Relaxed structures: Zr2TiSe6

In Zr2TiSe6, one Zr atom in 8 was replaced by V, Nb or In. All runs used one cell of 36 atoms, in which the atoms and the lattice relaxed.

V substituting for Zr in Zr2TiSe6 (P-3m1), 1 in 8, spin-polarized, relaxed in r2SCAN+D3(BJ):
{"group": "P3m1", "cell": {"a": 7.37, "c": 18.226}, "sites": [["Se", "1b", "1/3", "2/3", 0.2415], ["Se", "1b", "1/3", "2/3", 0.5802], ["Se", "1b", "1/3", "2/3", 0.9212], ["Se", "1c", "2/3", "1/3", 0.0814], ["Se", "1c", "2/3", "1/3", 0.4186], ["Se", "1c", "2/3", "1/3", 0.7573], ["Se", "3d", 0.1601, 0.3201, 0.4152], ["Se", "3d", 0.1663, 0.3326, 0.0808], ["Se", "3d", 0.1669, 0.3339, 0.7575], ["Se", "3d", 0.3206, 0.1603, 0.2447], ["Se", "3d", 0.3327, 0.1664, 0.5808], ["Se", "3d", 0.334, 0.167, 0.9209], ["Ti", "1a", 0, 0, 0.0003], ["Ti", "3d", 0.0002, 0.5001, 0.0013], ["V", "1a", 0, 0, 0.3296], ["Zr", "1a", 0, 0, 0.6694], ["Zr", "3d", 0, 0.5, 0.6687], ["Zr", "3d", 0.0001, 0.5001, 0.3302]]}

V substituting for Zr in Zr2TiSe6 (P-3m1), 1 in 8, spin-polarized, relaxed in rVV10:
{"group": "P3m1", "cell": {"a": 7.441, "c": 18.303}, "sites": [["Se", "1b", "1/3", "2/3", 0.2403], ["Se", "1b", "1/3", "2/3", 0.5785], ["Se", "1b", "1/3", "2/3", 0.9198], ["Se", "1c", "2/3", "1/3", 0.0831], ["Se", "1c", "2/3", "1/3", 0.4202], ["Se", "1c", "2/3", "1/3", 0.7584], ["Se", "3d", 0.1594, 0.3187, 0.4166], ["Se", "3d", 0.1662, 0.3323, 0.0823], ["Se", "3d", 0.167, 0.334, 0.7588], ["Se", "3d", 0.3194, 0.1597, 0.2436], ["Se", "3d", 0.3325, 0.1663, 0.5793], ["Se", "3d", 0.3341, 0.167, 0.9194], ["Ti", "1a", 0, 0, 0.0002], ["Ti", "3d", 0, 0.5, 0.0014], ["V", "1a", 0, 0, 0.3292], ["Zr", "1a", 0, 0, 0.6695], ["Zr", "3d", 0, 0.5, 0.6686], ["Zr", "3d", 0.0003, 0.5002, 0.3304]]}

Nb substituting for Zr in Zr2TiSe6 (P-3m1), 1 in 8, relaxed in r2SCAN+D3(BJ):
{"group": "P3m1", "cell": {"a": 7.366, "c": 18.327}, "sites": [["Nb", "1a", 0, 0, 0.3298], ["Se", "1b", "1/3", "2/3", 0.2422], ["Se", "1b", "1/3", "2/3", 0.581], ["Se", "1b", "1/3", "2/3", 0.921], ["Se", "1c", "2/3", "1/3", 0.0804], ["Se", "1c", "2/3", "1/3", 0.4183], ["Se", "1c", "2/3", "1/3", 0.7571], ["Se", "3d", 0.1623, 0.3246, 0.4173], ["Se", "3d", 0.1664, 0.3328, 0.0801], ["Se", "3d", 0.1668, 0.3337, 0.7573], ["Se", "3d", 0.3249, 0.1624, 0.2431], ["Se", "3d", 0.3329, 0.1665, 0.5814], ["Se", "3d", 0.3338, 0.1669, 0.9208], ["Ti", "1a", 0, 0, 0.9999], ["Ti", "3d", 0.0001, 0.5001, 0.0006], ["Zr", "1a", 0, 0, 0.6697], ["Zr", "3d", 0, 0.5, 0.6692], ["Zr", "3d", 0.0001, 0.5001, 0.3303]]}

Nb substituting for Zr in Zr2TiSe6 (P-3m1), 1 in 8, relaxed in rVV10:
{"group": "P3m1", "cell": {"a": 7.443, "c": 18.413}, "sites": [["Nb", "1a", 0, 0, 0.33], ["Se", "1b", "1/3", "2/3", 0.2411], ["Se", "1b", "1/3", "2/3", 0.5796], ["Se", "1b", "1/3", "2/3", 0.9196], ["Se", "1c", "2/3", "1/3", 0.0818], ["Se", "1c", "2/3", "1/3", 0.4198], ["Se", "1c", "2/3", "1/3", 0.7582], ["Se", "3d", 0.1626, 0.3252, 0.4189], ["Se", "3d", 0.1663, 0.3327, 0.0814], ["Se", "3d", 0.1669, 0.3338, 0.7585], ["Se", "3d", 0.3254, 0.1627, 0.2419], ["Se", "3d", 0.3329, 0.1664, 0.58], ["Se", "3d", 0.3338, 0.1669, 0.9193], ["Ti", "1a", 0, 0, 0.9999], ["Ti", "3d", 0, 0.5, 0.0005], ["Zr", "1a", 0, 0, 0.6696], ["Zr", "3d", 0, 0.5, 0.6691], ["Zr", "3d", 0.0002, 0.5001, 0.3305]]}

Nb substituting for Zr in Zr2TiSe6 (P-3m1), 1 in 8, relaxed in r2SCAN+D3(BJ)-ATM:
{"group": "P3m1", "cell": {"a": 7.378, "c": 18.468}, "sites": [["Nb", "1a", 0, 0, 0.3299], ["Se", "1b", "1/3", "2/3", 0.243], ["Se", "1b", "1/3", "2/3", 0.5818], ["Se", "1b", "1/3", "2/3", 0.9216], ["Se", "1c", "2/3", "1/3", 0.0797], ["Se", "1c", "2/3", "1/3", 0.4177], ["Se", "1c", "2/3", "1/3", 0.7564], ["Se", "3d", 0.1623, 0.3247, 0.4167], ["Se", "3d", 0.1664, 0.3328, 0.0794], ["Se", "3d", 0.1668, 0.3337, 0.7565], ["Se", "3d", 0.3249, 0.1625, 0.2438], ["Se", "3d", 0.333, 0.1665, 0.5821], ["Se", "3d", 0.3338, 0.1669, 0.9214], ["Ti", "1a", 0, 0, 0.9997], ["Ti", "3d", 0.0003, 0.5002, 0.0007], ["Zr", "1a", 0, 0, 0.6696], ["Zr", "3d", 0, 0.5, 0.6692], ["Zr", "3d", 0.0001, 0.5001, 0.3304]]}

In substituting for Zr in Zr2TiSe6 (P-3m1), 1 in 8, relaxed in r2SCAN+D3(BJ):
{"group": "P3m1", "cell": {"a": 7.43, "c": 18.237}, "sites": [["In", "1a", 0, 0, 0.3293], ["Se", "1b", "1/3", "2/3", 0.2414], ["Se", "1b", "1/3", "2/3", 0.583], ["Se", "1b", "1/3", "2/3", 0.9204], ["Se", "1c", "2/3", "1/3", 0.0788], ["Se", "1c", "2/3", "1/3", 0.4182], ["Se", "1c", "2/3", "1/3", 0.7582], ["Se", "3d", 0.1666, 0.3331, 0.7582], ["Se", "3d", 0.1667, 0.3334, 0.0789], ["Se", "3d", 0.1703, 0.3406, 0.4187], ["Se", "3d", 0.3332, 0.1666, 0.9206], ["Se", "3d", 0.3335, 0.1667, 0.5829], ["Se", "3d", 0.3416, 0.1708, 0.2406], ["Ti", "1a", 0, 0, 0.9999], ["Ti", "3d", 0.0001, 0.5001, 0], ["Zr", "1a", 0, 0, 0.6702], ["Zr", "3d", 0, 0.5, 0.6703], ["Zr", "3d", 0.0001, 0.5001, 0.33]]}

In substituting for Zr in Zr2TiSe6 (P-3m1), 1 in 8, relaxed in rVV10:
{"group": "P3m1", "cell": {"a": 7.516, "c": 18.314}, "sites": [["In", "1a", 0, 0, 0.3291], ["Se", "1b", "1/3", "2/3", 0.2405], ["Se", "1b", "1/3", "2/3", 0.5816], ["Se", "1b", "1/3", "2/3", 0.9192], ["Se", "1c", "2/3", "1/3", 0.08], ["Se", "1c", "2/3", "1/3", 0.4196], ["Se", "1c", "2/3", "1/3", 0.7593], ["Se", "3d", 0.1666, 0.3331, 0.7592], ["Se", "3d", 0.1667, 0.3334, 0.0802], ["Se", "3d", 0.1713, 0.3426, 0.4204], ["Se", "3d", 0.3332, 0.1666, 0.9193], ["Se", "3d", 0.3335, 0.1668, 0.5815], ["Se", "3d", 0.3444, 0.1722, 0.2392], ["Ti", "1a", 0, 0, 0.9999], ["Ti", "3d", 0.0002, 0.5001, 0], ["Zr", "1a", 0, 0, 0.6699], ["Zr", "3d", 0, 0.5, 0.6701], ["Zr", "3d", 0.0002, 0.5001, 0.3303]]}
